Relaxed structures: Ca3Pd2In3Ge

One point defect at a time was put into Ca3Pd2In3Ge: In-on-Ca antisite; In vacancy; Ca interstitial. The perfect cell has 27 atoms. Its lattice was held, and the atoms relaxed.

Ca3Pd2In3Ge (P31m), relaxed in r2SCAN:
{"group": "P31m", "cell": {"a": 7.645, "c": 4.107}, "sites": [["Ca", "3c", 0, 0.4038, 0.0001], ["Ge", "1a", 0, 0, 0], ["In", "3c", 0, 0.733, 0.5001], ["Pd", "2b", "1/3", "2/3", 0.4998]]}

Ca3Pd2In3Ge (P31m), relaxed in PBEsol:
{"group": "P31m", "cell": {"a": 7.574, "c": 4.07}, "sites": [["Ca", "3c", 0, 0.4042, 0.0001], ["Ge", "1a", 0, 0, 0.0001], ["In", "3c", 0, 0.7327, 0.5002], ["Pd", "2b", "1/3", "2/3", 0.4996]]}

A neutral In-on-Ca antisite in Ca3Pd2In3Ge (P31m), 27-atom cell, relaxed in r2SCAN:
27
Lattice="-3.8226 -6.621 4.1066 7.6452 0 4.1066 -3.8226 6.621 4.1066" pbc="T T T"
In -1.002 1.735 2.02
In -1.066 -1.782 2.081
In 2.076 0.032 2.081
Ca -2.242 -3.982 4.126
Ca 1.555 -2.693 4.144
Ca -3.085 0.034 4.09
Ge 0.022 -0.038 4.148
Ca 4.569 -0.049 4.126
Ca 1.513 2.689 4.09
Ca -2.279 3.948 4.085
Ge -3.801 6.583 4.124
Pd -3.936 -2.23 5.99
Pd 3.899 2.293 5.99
In -5.623 0.003 6.104
In -1.022 1.771 6.147
Pd -3.824 2.216 6.143
Pd -0.007 4.42 6.143
In 2.809 4.871 6.104
In 2.821 -4.887 6.21
In -1.073 -1.774 6.183
In 2.073 0.042 6.183
Pd 0.073 -4.344 6.343
Pd 3.726 -2.235 6.343
In 1.577 -2.732 8.209
Ca -3.103 0.025 8.207
Ge -0.003 0.005 8.166
Ca 1.53 2.7 8.207

A neutral In-on-Ca antisite in Ca3Pd2In3Ge (P31m), 27-atom cell, relaxed in PBEsol:
27
Lattice="-3.7869 -6.559 4.0702 7.5737 0 4.0702 -3.7869 6.559 4.0702" pbc="T T T"
In -0.993 1.72 1.995
In -1.055 -1.768 2.068
In 2.059 0.03 2.068
Ca -2.256 3.907 4.042
Ca -2.212 -3.951 4.091
Ca 1.542 -2.671 4.117
Ca 4.528 -0.059 4.091
Ca -3.06 0.043 4.051
Ge 0.017 -0.029 4.108
Ca 1.492 2.671 4.051
Ge -3.762 6.515 4.09
Pd -3.891 -2.207 5.925
Pd 3.856 2.266 5.925
In -1.072 -1.757 6.12
In -5.565 0.006 6.052
In 2.057 0.05 6.12
In -1.017 1.761 6.096
Pd -3.787 2.195 6.092
Pd -0.007 4.377 6.092
In 2.777 4.822 6.052
In 2.797 -4.844 6.158
Pd 0.066 -4.311 6.295
Pd 3.7 -2.213 6.295
In 1.56 -2.701 8.131
Ca -3.08 0.023 8.135
Ge -0.003 0.004 8.093
Ca 1.52 2.679 8.135

A neutral In vacancy in Ca3Pd2In3Ge (P31m), 27-atom cell, relaxed in r2SCAN:
26
Lattice="-3.8226 -6.621 4.1066 7.6452 0 4.1066 -3.8226 6.621 4.1066" pbc="T T T"
Ge -0.002 0.003 0.02
In -0.977 -1.774 2.049
In 2.025 -0.041 2.049
Ca -3.065 0.054 4.031
Ca 1.485 2.681 4.031
Ca -2.245 3.888 4.023
Ca -2.288 -3.945 4.144
Ca 1.568 -2.715 4.094
Ge 0.005 -0.008 4.076
Ca 4.561 0.009 4.144
Pd -3.697 -1.929 6.136
In -0.901 -1.771 6.149
In 1.984 -0.105 6.149
In -1.008 1.746 6.107
Pd -3.824 2.189 6.141
Pd 3.519 2.237 6.136
Pd 0.017 4.406 6.141
In 2.793 -4.838 6.215
Pd -0.015 -4.451 6.199
Pd 3.862 -2.213 6.199
In -5.639 0.009 6.181
In 2.812 4.888 6.181
Ca -3.068 0.02 8.24
Ge 0.011 -0.02 8.223
Ca 1.517 2.667 8.24
Ca 1.592 -2.758 8.329

A neutral In vacancy in Ca3Pd2In3Ge (P31m), 27-atom cell, relaxed in PBEsol:
26
Lattice="-3.7869 -6.559 4.0702 7.5737 0 4.0702 -3.7869 6.559 4.0702" pbc="T T T"
Ge -0.011 0.018 0.044
In -0.977 -1.768 2.03
In 2.019 -0.038 2.03
Ge -0.005 0.008 4.02
Ca -3.047 0.054 3.996
Ca 1.477 2.666 3.996
Ca -2.217 3.84 3.981
Ca -2.265 -3.903 4.112
Ca 1.552 -2.687 4.057
Ca 4.513 0.01 4.112
In 2.771 -4.799 6.148
Pd -0.007 -4.404 6.143
Pd 3.818 -2.196 6.143
Pd -3.667 -1.925 6.08
In -0.894 -1.751 6.086
In 1.964 -0.101 6.086
In -5.59 0.011 6.135
In -0.999 1.73 6.063
Pd -3.786 2.168 6.089
Pd 3.501 2.213 6.08
Pd 0.016 4.363 6.089
In 2.785 4.846 6.135
Ge 0.014 -0.024 8.148
Ca -3.041 0.018 8.162
Ca 1.505 2.642 8.162
Ca 1.584 -2.744 8.26

A neutral Ca interstitial in Ca3Pd2In3Ge (P31m), 27-atom cell, relaxed in r2SCAN:
28
Lattice="-3.8226 -6.621 4.1066 7.6452 0 4.1066 -3.8226 6.621 4.1066" pbc="T T T"
Ge 0.033 -0.113 0.14
In -1.06 1.852 2.037
In 2.153 -0.051 2.092
In -1.041 -1.857 2.242
Ge 0.055 0.027 4.059
Ca -3.083 0.118 4.061
Ca 1.573 2.603 4.09
Ca -1.756 -4.287 4.21
Ca 1.687 -2.571 4.197
Ca 4.634 -0.037 4.222
Ca -2.687 3.749 4.264
Pd -3.566 -2.635 5.096
In -1.032 -1.787 6.018
Pd 0.036 4.481 5.981
In 2.104 0.057 6.109
In -1.049 1.894 6.104
Pd 3.792 2.263 6.128
In 2.757 4.814 6.172
Pd -3.814 1.916 6.267
Pd 3.891 -2.021 6.352
Pd 0.143 -4.257 6.55
In 3.016 -4.454 6.923
Ca -3.998 -1.185 7.294
Ge 0.01 0.069 7.82
Ca 1.401 2.783 8.193
Ca 1.365 -2.403 8.348
Ca -2.467 0.705 8.945
In 1.457 0.327 10.084

A neutral Ca interstitial in Ca3Pd2In3Ge (P31m), 27-atom cell, relaxed in PBEsol:
28
Lattice="-3.7869 -6.559 4.0702 7.5737 0 4.0702 -3.7869 6.559 4.0702" pbc="T T T"
Ge 0.034 -0.101 0.168
In -1.03 1.876 2.021
In 2.135 -0.056 2.109
In -1.051 -1.872 2.27
Ge 0.044 0.035 4.02
Ca -3.059 0.154 4.027
Ca 1.588 2.57 4.074
Ca -1.756 -4.282 4.206
Ca 1.677 -2.562 4.166
Ca 4.596 -0.031 4.195
Ca -2.691 3.727 4.242
Pd -3.518 -2.572 4.958
Pd 0.04 4.429 5.938
In -1.012 -1.764 5.969
In -1.018 1.868 6.033
In 2.054 0.07 6.078
Pd 3.763 2.259 6.061
In 2.746 4.832 6.089
Pd -3.768 1.949 6.227
Pd 3.825 -1.998 6.274
Pd 0.149 -4.23 6.503
In 2.993 -4.467 6.769
Ca -3.958 -1.308 7.231
Ge -0.025 0.082 7.841
Ca 1.399 2.778 8.109
Ca 1.366 -2.389 8.252
Ca -2.556 0.689 8.791
In 1.547 0.316 10.009
